Relaxed structures: Pb4Sn2Se5Te

Hydrostatic pressure was applied to Pb4Sn2Se5Te. The atoms and the lattice relaxed at each pressure.

Pb4Sn2Se5Te (P3m1), relaxed in HSE06 (our DFT code):
{"group": "P3m1", "cell": {"a": 4.371, "c": 21.428}, "sites": [["Pb", "1a", 0, 0, 0.8257], ["Pb", "1b", "1/3", "2/3", 0.5014], ["Pb", "1b", "1/3", "2/3", 0.9912], ["Pb", "1c", "2/3", "1/3", 0.1779], ["Se", "1a", 0, 0, 0.5852], ["Se", "1b", "1/3", "2/3", 0.261], ["Se", "1b", "1/3", "2/3", 0.7425], ["Se", "1c", "2/3", "1/3", 0.418], ["Se", "1c", "2/3", "1/3", 0.9091], ["Sn", "1a", 0, 0, 0.3394], ["Sn", "1c", "2/3", "1/3", 0.6636], ["Te", "1a", 0, 0, 0.0849]]}

Pb4Sn2Se5Te (P3m1), relaxed in CAM-B3LYP+SOC (our DFT code) (doubtful: it relaxed to a cell whose proportions differ from the given one's by over 8%):
{"group": "P3m1", "cell": {"a": 4.326, "c": 24.299}, "sites": [["Pb", "1a", 0, 0, 0.8385], ["Pb", "1b", "1/3", "2/3", 0.0045], ["Pb", "1b", "1/3", "2/3", 0.5132], ["Pb", "1c", "2/3", "1/3", 0.1884], ["Se", "1a", 0, 0, 0.5729], ["Se", "1b", "1/3", "2/3", 0.2478], ["Se", "1b", "1/3", "2/3", 0.7315], ["Se", "1c", "2/3", "1/3", 0.4064], ["Se", "1c", "2/3", "1/3", 0.8981], ["Sn", "1a", 0, 0, 0.3493], ["Sn", "1c", "2/3", "1/3", 0.6745], ["Te", "1a", 0, 0, 0.0749]]}

Pb4Sn2Se5Te (P3m1), relaxed in optB88-vdW (CP2K):
{"group": "P3m1", "cell": {"a": 4.436, "c": 21.764}, "sites": [["Pb", "1a", 0, 0, 0.825], ["Pb", "1b", "1/3", "2/3", 0.5004], ["Pb", "1b", "1/3", "2/3", 0.9899], ["Pb", "1c", "2/3", "1/3", 0.1765], ["Se", "1a", 0, 0, 0.5859], ["Se", "1b", "1/3", "2/3", 0.2615], ["Se", "1b", "1/3", "2/3", 0.7443], ["Se", "1c", "2/3", "1/3", 0.4197], ["Se", "1c", "2/3", "1/3", 0.9101], ["Sn", "1a", 0, 0, 0.3384], ["Sn", "1c", "2/3", "1/3", 0.6628], ["Te", "1a", 0, 0, 0.0854]]}

Pb4Sn2Se5Te (P3m1), at 2 GPa, relaxed in PBEsol (our DFT code):
{"group": "P3m1", "cell": {"a": 4.263, "c": 20.937}, "sites": [["Pb", "1a", 0, 0, 0.8252], ["Pb", "1b", "1/3", "2/3", 0.5019], ["Pb", "1b", "1/3", "2/3", 0.9911], ["Pb", "1c", "2/3", "1/3", 0.1791], ["Se", "1a", 0, 0, 0.585], ["Se", "1b", "1/3", "2/3", 0.262], ["Se", "1b", "1/3", "2/3", 0.7412], ["Se", "1c", "2/3", "1/3", 0.4178], ["Se", "1c", "2/3", "1/3", 0.9079], ["Sn", "1a", 0, 0, 0.3402], ["Sn", "1c", "2/3", "1/3", 0.6636], ["Te", "1a", 0, 0, 0.0849]]}

Pb4Sn2Se5Te (P3m1), at 2 GPa, relaxed in r2SCAN (our DFT code):
{"group": "P3m1", "cell": {"a": 4.318, "c": 21.188}, "sites": [["Pb", "1a", 0, 0, 0.8258], ["Pb", "1b", "1/3", "2/3", 0.5023], ["Pb", "1b", "1/3", "2/3", 0.9916], ["Pb", "1c", "2/3", "1/3", 0.1792], ["Se", "1a", 0, 0, 0.5846], ["Se", "1b", "1/3", "2/3", 0.2612], ["Se", "1b", "1/3", "2/3", 0.7411], ["Se", "1c", "2/3", "1/3", 0.4173], ["Se", "1c", "2/3", "1/3", 0.9078], ["Sn", "1a", 0, 0, 0.3405], ["Sn", "1c", "2/3", "1/3", 0.664], ["Te", "1a", 0, 0, 0.0845]]}

Pb4Sn2Se5Te (P3m1), at 2 GPa, relaxed in HSE06 (our DFT code) (doubtful: the k-mesh, or the interpolation on it, may be too coarse):
{"group": "P3m1", "cell": {"a": 4.33, "c": 21.205}, "sites": [["Pb", "1a", 0, 0, 0.8258], ["Pb", "1b", "1/3", "2/3", 0.5015], ["Pb", "1b", "1/3", "2/3", 0.9914], ["Pb", "1c", "2/3", "1/3", 0.178], ["Se", "1a", 0, 0, 0.5851], ["Se", "1b", "1/3", "2/3", 0.2606], ["Se", "1b", "1/3", "2/3", 0.7426], ["Se", "1c", "2/3", "1/3", 0.4178], ["Se", "1c", "2/3", "1/3", 0.9092], ["Sn", "1a", 0, 0, 0.3396], ["Sn", "1c", "2/3", "1/3", 0.6637], ["Te", "1a", 0, 0, 0.0847]]}

Pb4Sn2Se5Te (P3m1), at 2 GPa, relaxed in CAM-B3LYP+SOC (our DFT code):
{"group": "P3m1", "cell": {"a": 4.302, "c": 22.733}, "sites": [["Pb", "1a", 0, 0, 0.8354], ["Pb", "1b", "1/3", "2/3", 0.0011], ["Pb", "1b", "1/3", "2/3", 0.5103], ["Pb", "1c", "2/3", "1/3", 0.1858], ["Se", "1a", 0, 0, 0.5759], ["Se", "1b", "1/3", "2/3", 0.251], ["Se", "1b", "1/3", "2/3", 0.7343], ["Se", "1c", "2/3", "1/3", 0.4091], ["Se", "1c", "2/3", "1/3", 0.9009], ["Sn", "1a", 0, 0, 0.3467], ["Sn", "1c", "2/3", "1/3", 0.6719], ["Te", "1a", 0, 0, 0.0776]]}

Pb4Sn2Se5Te (P3m1), at 2 GPa, relaxed in optB88-vdW (CP2K):
{"group": "P3m1", "cell": {"a": 4.375, "c": 21.481}, "sites": [["Pb", "1a", 0, 0, 0.827], ["Pb", "1b", "1/3", "2/3", 0.5027], ["Pb", "1b", "1/3", "2/3", 0.992], ["Pb", "1c", "2/3", "1/3", 0.1787], ["Se", "1a", 0, 0, 0.5838], ["Se", "1b", "1/3", "2/3", 0.2596], ["Se", "1b", "1/3", "2/3", 0.7419], ["Se", "1c", "2/3", "1/3", 0.4175], ["Se", "1c", "2/3", "1/3", 0.9079], ["Sn", "1a", 0, 0, 0.3405], ["Sn", "1c", "2/3", "1/3", 0.6648], ["Te", "1a", 0, 0, 0.0837]]}

Pb4Sn2Se5Te (P3m1), at 4 GPa, relaxed in PBEsol (our DFT code):
{"group": "P3m1", "cell": {"a": 4.218, "c": 20.728}, "sites": [["Pb", "1a", 0, 0, 0.825], ["Pb", "1b", "1/3", "2/3", 0.5018], ["Pb", "1b", "1/3", "2/3", 0.9909], ["Pb", "1c", "2/3", "1/3", 0.1792], ["Se", "1a", 0, 0, 0.5852], ["Se", "1b", "1/3", "2/3", 0.2624], ["Se", "1b", "1/3", "2/3", 0.741], ["Se", "1c", "2/3", "1/3", 0.4179], ["Se", "1c", "2/3", "1/3", 0.9079], ["Sn", "1a", 0, 0, 0.3402], ["Sn", "1c", "2/3", "1/3", 0.6634], ["Te", "1a", 0, 0, 0.085]]}

Pb4Sn2Se5Te (P3m1), at 4 GPa, relaxed in r2SCAN (our DFT code):
{"group": "P3m1", "cell": {"a": 4.271, "c": 20.968}, "sites": [["Pb", "1a", 0, 0, 0.8255], ["Pb", "1b", "1/3", "2/3", 0.5021], ["Pb", "1b", "1/3", "2/3", 0.9914], ["Pb", "1c", "2/3", "1/3", 0.1792], ["Se", "1a", 0, 0, 0.5848], ["Se", "1b", "1/3", "2/3", 0.2617], ["Se", "1b", "1/3", "2/3", 0.7409], ["Se", "1c", "2/3", "1/3", 0.4175], ["Se", "1c", "2/3", "1/3", 0.9078], ["Sn", "1a", 0, 0, 0.3405], ["Sn", "1c", "2/3", "1/3", 0.6638], ["Te", "1a", 0, 0, 0.0848]]}

Pb4Sn2Se5Te (P3m1), at 4 GPa, relaxed in HSE06 (our DFT code) (doubtful: the k-mesh, or the interpolation on it, may be too coarse):
{"group": "P3m1", "cell": {"a": 4.284, "c": 20.985}, "sites": [["Pb", "1a", 0, 0, 0.8258], ["Pb", "1b", "1/3", "2/3", 0.502], ["Pb", "1b", "1/3", "2/3", 0.9915], ["Pb", "1c", "2/3", "1/3", 0.1786], ["Se", "1a", 0, 0, 0.5848], ["Se", "1b", "1/3", "2/3", 0.2605], ["Se", "1b", "1/3", "2/3", 0.742], ["Se", "1c", "2/3", "1/3", 0.4173], ["Se", "1c", "2/3", "1/3", 0.9088], ["Sn", "1a", 0, 0, 0.3402], ["Sn", "1c", "2/3", "1/3", 0.6639], ["Te", "1a", 0, 0, 0.0846]]}

Pb4Sn2Se5Te (P3m1), at 4 GPa, relaxed in CAM-B3LYP+SOC (our DFT code):
{"group": "P3m1", "cell": {"a": 4.325, "c": 21.186}, "sites": [["Pb", "1a", 0, 0, 0.8261], ["Pb", "1b", "1/3", "2/3", 0.5011], ["Pb", "1b", "1/3", "2/3", 0.9911], ["Pb", "1c", "2/3", "1/3", 0.1768], ["Se", "1a", 0, 0, 0.5853], ["Se", "1b", "1/3", "2/3", 0.2602], ["Se", "1b", "1/3", "2/3", 0.7439], ["Se", "1c", "2/3", "1/3", 0.4184], ["Se", "1c", "2/3", "1/3", 0.9099], ["Sn", "1a", 0, 0, 0.3388], ["Sn", "1c", "2/3", "1/3", 0.6638], ["Te", "1a", 0, 0, 0.0847]]}

Pb4Sn2Se5Te (P3m1), at 4 GPa, relaxed in optB88-vdW (CP2K):
{"group": "P3m1", "cell": {"a": 4.325, "c": 21.226}, "sites": [["Pb", "1a", 0, 0, 0.8262], ["Pb", "1b", "1/3", "2/3", 0.502], ["Pb", "1b", "1/3", "2/3", 0.9912], ["Pb", "1c", "2/3", "1/3", 0.1783], ["Se", "1a", 0, 0, 0.5845], ["Se", "1b", "1/3", "2/3", 0.2605], ["Se", "1b", "1/3", "2/3", 0.7424], ["Se", "1c", "2/3", "1/3", 0.4181], ["Se", "1c", "2/3", "1/3", 0.9083], ["Sn", "1a", 0, 0, 0.34], ["Sn", "1c", "2/3", "1/3", 0.6641], ["Te", "1a", 0, 0, 0.0843]]}

Pb4Sn2Se5Te (P3m1), at 6 GPa, relaxed in PBEsol (our DFT code):
{"group": "P3m1", "cell": {"a": 4.179, "c": 20.545}, "sites": [["Pb", "1a", 0, 0, 0.8248], ["Pb", "1b", "1/3", "2/3", 0.5018], ["Pb", "1b", "1/3", "2/3", 0.9908], ["Pb", "1c", "2/3", "1/3", 0.1794], ["Se", "1a", 0, 0, 0.5853], ["Se", "1b", "1/3", "2/3", 0.2627], ["Se", "1b", "1/3", "2/3", 0.7409], ["Se", "1c", "2/3", "1/3", 0.4179], ["Se", "1c", "2/3", "1/3", 0.9078], ["Sn", "1a", 0, 0, 0.3403], ["Sn", "1c", "2/3", "1/3", 0.6633], ["Te", "1a", 0, 0, 0.0851]]}

Pb4Sn2Se5Te (P3m1), at 6 GPa, relaxed in r2SCAN (our DFT code):
{"group": "P3m1", "cell": {"a": 4.229, "c": 20.774}, "sites": [["Pb", "1a", 0, 0, 0.8252], ["Pb", "1b", "1/3", "2/3", 0.5021], ["Pb", "1b", "1/3", "2/3", 0.9912], ["Pb", "1c", "2/3", "1/3", 0.1794], ["Se", "1a", 0, 0, 0.5849], ["Se", "1b", "1/3", "2/3", 0.2621], ["Se", "1b", "1/3", "2/3", 0.7407], ["Se", "1c", "2/3", "1/3", 0.4175], ["Se", "1c", "2/3", "1/3", 0.9077], ["Sn", "1a", 0, 0, 0.3406], ["Sn", "1c", "2/3", "1/3", 0.6637], ["Te", "1a", 0, 0, 0.0849]]}

Pb4Sn2Se5Te (P3m1), at 6 GPa, relaxed in HSE06 (our DFT code) (doubtful: the k-mesh, or the interpolation on it, may be too coarse):
{"group": "P3m1", "cell": {"a": 4.232, "c": 20.765}, "sites": [["Pb", "1a", 0, 0, 0.8265], ["Pb", "1b", "1/3", "2/3", 0.5032], ["Pb", "1b", "1/3", "2/3", 0.9923], ["Pb", "1c", "2/3", "1/3", 0.1799], ["Se", "1a", 0, 0, 0.5838], ["Se", "1b", "1/3", "2/3", 0.2602], ["Se", "1b", "1/3", "2/3", 0.7401], ["Se", "1c", "2/3", "1/3", 0.4161], ["Se", "1c", "2/3", "1/3", 0.9072], ["Sn", "1a", 0, 0, 0.3415], ["Sn", "1c", "2/3", "1/3", 0.665], ["Te", "1a", 0, 0, 0.0841]]}

Pb4Sn2Se5Te (P3m1), at 6 GPa, relaxed in CAM-B3LYP+SOC (our DFT code):
{"group": "P3m1", "cell": {"a": 4.285, "c": 20.985}, "sites": [["Pb", "1a", 0, 0, 0.8256], ["Pb", "1b", "1/3", "2/3", 0.5009], ["Pb", "1b", "1/3", "2/3", 0.9907], ["Pb", "1c", "2/3", "1/3", 0.1767], ["Se", "1a", 0, 0, 0.5857], ["Se", "1b", "1/3", "2/3", 0.2605], ["Se", "1b", "1/3", "2/3", 0.744], ["Se", "1c", "2/3", "1/3", 0.4185], ["Se", "1c", "2/3", "1/3", 0.9102], ["Sn", "1a", 0, 0, 0.3388], ["Sn", "1c", "2/3", "1/3", 0.6635], ["Te", "1a", 0, 0, 0.0849]]}

Pb4Sn2Se5Te (P3m1), at 6 GPa, relaxed in optB88-vdW (CP2K):
{"group": "P3m1", "cell": {"a": 4.28, "c": 21.01}, "sites": [["Pb", "1a", 0, 0, 0.8259], ["Pb", "1b", "1/3", "2/3", 0.5019], ["Pb", "1b", "1/3", "2/3", 0.9911], ["Pb", "1c", "2/3", "1/3", 0.1783], ["Se", "1a", 0, 0, 0.5847], ["Se", "1b", "1/3", "2/3", 0.2608], ["Se", "1b", "1/3", "2/3", 0.7423], ["Se", "1c", "2/3", "1/3", 0.4182], ["Se", "1c", "2/3", "1/3", 0.9083], ["Sn", "1a", 0, 0, 0.34], ["Sn", "1c", "2/3", "1/3", 0.6639], ["Te", "1a", 0, 0, 0.0845]]}

Pb4Sn2Se5Te (P3m1), at 8 GPa, relaxed in PBEsol (our DFT code):
{"group": "P3m1", "cell": {"a": 4.145, "c": 20.381}, "sites": [["Pb", "1a", 0, 0, 0.8247], ["Pb", "1b", "1/3", "2/3", 0.5018], ["Pb", "1b", "1/3", "2/3", 0.9907], ["Pb", "1c", "2/3", "1/3", 0.1795], ["Se", "1a", 0, 0, 0.5854], ["Se", "1b", "1/3", "2/3", 0.263], ["Se", "1b", "1/3", "2/3", 0.7407], ["Se", "1c", "2/3", "1/3", 0.4179], ["Se", "1c", "2/3", "1/3", 0.9076], ["Sn", "1a", 0, 0, 0.3403], ["Sn", "1c", "2/3", "1/3", 0.6632], ["Te", "1a", 0, 0, 0.0852]]}

Pb4Sn2Se5Te (P3m1), at 8 GPa, relaxed in r2SCAN (our DFT code):
{"group": "P3m1", "cell": {"a": 4.192, "c": 20.604}, "sites": [["Pb", "1a", 0, 0, 0.8249], ["Pb", "1b", "1/3", "2/3", 0.502], ["Pb", "1b", "1/3", "2/3", 0.991], ["Pb", "1c", "2/3", "1/3", 0.1794], ["Se", "1a", 0, 0, 0.5852], ["Se", "1b", "1/3", "2/3", 0.2626], ["Se", "1b", "1/3", "2/3", 0.7407], ["Se", "1c", "2/3", "1/3", 0.4177], ["Se", "1c", "2/3", "1/3", 0.9076], ["Sn", "1a", 0, 0, 0.3405], ["Sn", "1c", "2/3", "1/3", 0.6635], ["Te", "1a", 0, 0, 0.0851]]}

Pb4Sn2Se5Te (P3m1), at 8 GPa, relaxed in CAM-B3LYP+SOC (our DFT code):
{"group": "P3m1", "cell": {"a": 4.248, "c": 20.797}, "sites": [["Pb", "1a", 0, 0, 0.8264], ["Pb", "1b", "1/3", "2/3", 0.5018], ["Pb", "1b", "1/3", "2/3", 0.9917], ["Pb", "1c", "2/3", "1/3", 0.1779], ["Se", "1a", 0, 0, 0.5848], ["Se", "1b", "1/3", "2/3", 0.2598], ["Se", "1b", "1/3", "2/3", 0.7428], ["Se", "1c", "2/3", "1/3", 0.4175], ["Se", "1c", "2/3", "1/3", 0.9092], ["Sn", "1a", 0, 0, 0.3397], ["Sn", "1c", "2/3", "1/3", 0.6641], ["Te", "1a", 0, 0, 0.0843]]}

Pb4Sn2Se5Te (P3m1), at 8 GPa, relaxed in HSE06 (VASP) (doubtful: the k-mesh, or the interpolation on it, may be too coarse):
{"group": "P3m1", "cell": {"a": 4.225, "c": 20.2}, "sites": [["Pb", "1a", 0, 0, 0.8245], ["Pb", "1b", "1/3", "2/3", 0.5017], ["Pb", "1b", "1/3", "2/3", 0.9905], ["Pb", "1c", "2/3", "1/3", 0.1794], ["Se", "1a", 0, 0, 0.5854], ["Se", "1b", "1/3", "2/3", 0.2627], ["Se", "1b", "1/3", "2/3", 0.7409], ["Se", "1c", "2/3", "1/3", 0.418], ["Se", "1c", "2/3", "1/3", 0.908], ["Sn", "1a", 0, 0, 0.3405], ["Sn", "1c", "2/3", "1/3", 0.6631], ["Te", "1a", 0, 0, 0.0853]]}

Pb4Sn2Se5Te (P3m1), at 8 GPa, relaxed in optB88-vdW (CP2K):
{"group": "P3m1", "cell": {"a": 4.24, "c": 20.815}, "sites": [["Pb", "1a", 0, 0, 0.8257], ["Pb", "1b", "1/3", "2/3", 0.5019], ["Pb", "1b", "1/3", "2/3", 0.9909], ["Pb", "1c", "2/3", "1/3", 0.1783], ["Se", "1a", 0, 0, 0.5849], ["Se", "1b", "1/3", "2/3", 0.2612], ["Se", "1b", "1/3", "2/3", 0.7422], ["Se", "1c", "2/3", "1/3", 0.4183], ["Se", "1c", "2/3", "1/3", 0.9083], ["Sn", "1a", 0, 0, 0.34], ["Sn", "1c", "2/3", "1/3", 0.6638], ["Te", "1a", 0, 0, 0.0846]]}
